Rb3PdCoO4 (Cmcm)

The starting structure is that of K3Pd2O4 (Cmcm), with the Pd on one of its sites replaced by Co, and K replaced by Rb.

VASP relaxed the atoms and the lattice in PBE+U, with PBE PAW potentials (O, Co, Rb_sv, Pd), a 520 eV cutoff, Gaussian smearing of 0.05 eV, U = 3.32 eV on Co d and 4×4×2 k-points along the computed cell's own vectors. r2SCAN was run once at that geometry, with no U, from the same starting spins. The spins are collinear and spin–orbit coupling is left out, so no moment has an orbital part. An atom's moment is the part within a sphere round it, so the atoms' moments needn't add up to the cell's. In a test, such moments on V to Ni lay typically 0.2 to 0.4 μB from measured ordered moments. In a test, a search of spin orders like the one below ended with antiparallel spins for three in four known antiferromagnets, and with parallel ones for seven in eight ferromagnets.

Computing times, on virtual CPUs of a shared Intel Xeon server
Method | k-points | Work | Runs | Total CPU time
PBE+U (VASP) | 4×4×2 | 1 cell of 18 atoms, relaxed | 14 | 3.6 h
r2SCAN (VASP) | 4×4×2 | 1 cell of 18 atoms, fixed geometry | 1 | 45 min
A total includes any relaxation, mostly from another method's geometry, and further runs for band edges, spin states, other properties or references, whose cells and meshes can differ.

The PBE+U formation energy is against the pure elements, each relaxed by the same method but with no U on Co. It includes the fitted corrections of Wang et al. (2021) that the Materials Project uses: −0.687 eV for each O and −1.638 eV for each Co. In a test on known compounds, such values lay typically 0.05 eV per atom from measured enthalpies, and over 0.18 in one case of ten. It doesn't show whether the crystal is stable against other compounds.

The crystal is orthorhombic (Cmcm). Its 18-atom cell in JSON:
{"lattice_angstrom": [[3.1778, -4.9307, 0.0], [3.1778, 4.9307, 0.0], [0.0, 0.0, 11.13]], "species": ["O", "O", "O", "O", "O", "O", "O", "O", "Co", "Co", "Rb", "Rb", "Rb", "Rb", "Rb", "Rb", "Pd", "Pd"], "fractional": [[0.1229, 0.2752, 0.8729], [0.7248, 0.8771, 0.8729], [0.2752, 0.1229, 0.1271], [0.7248, 0.8771, 0.6271], [0.8771, 0.7248, 0.1271], [0.2752, 0.1229, 0.3729], [0.1229, 0.2752, 0.6271], [0.8771, 0.7248, 0.3729], [0.0682, 0.9318, 0.25], [0.9318, 0.0682, 0.75], [0.352, 0.648, 0.0722], [0.648, 0.352, 0.5722], [0.2804, 0.7196, 0.75], [0.648, 0.352, 0.9278], [0.7196, 0.2804, 0.25], [0.352, 0.648, 0.4278], [0.0, 0.0, 0.5], [0.0, 0.0, 0.0]]}

Spin moments in μB, in the same order of atoms:
PBE+U: −0.02 −0.02 0.02 −0.02 0.02 0.02 −0.02 0.02 1.86 −1.86 0.00 0.00 0.00 0.00 0.00 0.00 0.00 0.00
r2SCAN: −0.04 −0.04 0.04 −0.04 0.04 0.04 −0.04 0.04 1.76 −1.76 0.00 0.00 0.00 0.00 0.00 0.00 0.00 0.00

Property | Method and value
Net spin moment of the 18-atom cell | PBE+U gives 0.00 μB, r2SCAN gives 0.00 μB
Formation energy | PBE+U gives −1.409 eV/atom
Volume | PBE+U gives 19.38 Å³ per atom

In PBE+U the state given has antiparallel spins that cancel, and a gap at the computed k-points. Its spins started with sizes of 0.6 μB on Co. The crystal was first relaxed from a start with parallel spins, and one other pattern of signs was then tried at that geometry. That lay 2 meV per atom of Co below the first state, so it was relaxed in its turn and is the one given. The first had parallel spins, with a net moment of 4.00 μB for this cell. So small a difference leaves the true order open. The same was done from high starting moments on Co, which ended 53 meV per atom higher, with up to 2.9 μB on Co. The relaxation kept the symmetry of the atoms and their starting spins. Any distortions of under 0.02 Å were then averaged out.